Relaxed structures: AgAlSe2

Films of AgAlSe2 with (110) faces were cut to different thicknesses. Each has the bulk's composition, and bare surfaces. The in-plane lattice was held at the bulk's, and all atoms relaxed.

The (110) surface of AgAlSe2 (I-42d), 4.2 Å film, relaxed in PBEsol (VASP):
8
Lattice="6.9211 0.0002 0 -1.8782 6.6614 0 0 0 15.3374" pbc="T T F"
Se 1.09 4.378 6.035
Se 5.722 0.822 6.764
Al 1.899 6.195 7.301
Ag -0.824 3.595 7.468
Ag 2.636 3.595 7.869
Al -1.562 6.195 8.036
Se 2.262 0.822 8.574
Se 4.55 4.378 9.302

The (110) surface of AgAlSe2 (I-42d), 6.3 Å film, relaxed in PBEsol (VASP):
12
Lattice="6.9211 0.0002 0 -1.8782 6.6614 0 0 0 17.4261" pbc="T T F"
Se 1.438 4.273 6.216
Se 5.73 0.678 6.693
Ag -0.622 3.196 7.292
Al 1.79 6.293 7.28
Se 2.146 1.013 8.466
Al 6.856 0.05 8.713
Ag 1.932 3.777 8.713
Se 4.65 4.321 8.96
Al -0.528 3.231 10.146
Ag 1.798 6.392 10.135
Se 5.946 0.963 10.734
Se 1.32 4.118 11.21

The (110) surface of AgAlSe2 (I-42d), 8.4 Å film, relaxed in PBEsol (VASP):
16
Lattice="6.9211 0.0002 0 -1.8782 6.6614 0 0 0 19.5149" pbc="T T F"
Se 1.401 4.344 6.077
Se 5.746 0.648 6.682
Ag -0.53 3.139 7.205
Al 1.816 6.249 7.302
Ag 2.218 3.671 8.426
Al 6.874 0.048 8.692
Se 2.229 0.914 8.663
Se 4.816 4.303 8.886
Se 5.755 0.972 10.629
Al 5.935 3.378 10.823
Se 1.29 4.245 10.852
Ag 3.158 0.34 11.089
Al 2.755 2.918 12.213
Ag -1.469 6.47 12.31
Se 4.807 3.979 12.833
Se 2.34 1.013 13.438

The (110) surface of AgAlSe2 (I-42d), 10.4 Å film, relaxed in PBEsol (VASP):
20
Lattice="6.9211 0.0002 0 -1.8782 6.6614 0 0 0 21.6037" pbc="T T F"
Se 1.462 4.355 6.058
Se 5.772 0.691 6.777
Ag -0.47 3.196 7.216
Al 1.841 6.254 7.307
Ag 2.243 3.668 8.414
Se 2.252 0.93 8.621
Al 0 0.055 8.758
Se 4.821 4.316 8.868
Ag 3.417 0.033 10.802
Se 5.872 0.976 10.754
Al 5.899 3.393 10.802
Se 1.298 4.076 10.85
Se 4.719 4.181 12.736
Al 2.469 3.316 12.845
Se 2.237 0.911 12.983
Ag 6.521 0.176 13.19
Al 2.045 6.524 14.296
Ag -0.682 2.916 14.388
Se 1.544 4.249 14.827
Se 5.648 0.742 15.545
